Relaxed structures: In2SeS

In In2SeS, every In atom was replaced by Al or Ga. Each began in the structure of In2SeS, and the atoms and the lattice relaxed within its symmetry.

In2SeS (P-6m2), relaxed in LDA (GPAW):
{"group": "P-6m2", "cell": {"a": 3.886, "c": 16.177}, "sites": [["In", "2g", 0, 0, 0.4156], ["In", "2i", "2/3", "1/3", 0.0848], ["S", "2g", 0, 0, 0.1548], ["Se", "2i", "2/3", "1/3", 0.3346]]}

Al2SeS (P-6m2), relaxed in r2SCAN+D3(BJ) (VASP):
{"group": "P-6m2", "cell": {"a": 3.647, "c": 16.145}, "sites": [["Al", "2g", 0, 0, 0.4203], ["Al", "2i", "2/3", "1/3", 0.0798], ["S", "2g", 0, 0, 0.1416], ["Se", "2i", "2/3", "1/3", 0.347]]}

Al2SeS (P-6m2), relaxed in LDA (GPAW):
{"group": "P-6m2", "cell": {"a": 3.61, "c": 15.89}, "sites": [["Al", "2g", 0, 0, 0.4194], ["Al", "2i", "2/3", "1/3", 0.0807], ["S", "2g", 0, 0, 0.1452], ["Se", "2i", "2/3", "1/3", 0.3434]]}

Ga2SeS (P-6m2), relaxed in LDA (GPAW):
{"group": "P-6m2", "cell": {"a": 3.641, "c": 15.506}, "sites": [["Ga", "2g", 0, 0, 0.4223], ["Ga", "2i", "2/3", "1/3", 0.078], ["S", "2g", 0, 0, 0.1458], ["Se", "2i", "2/3", "1/3", 0.3442]]}
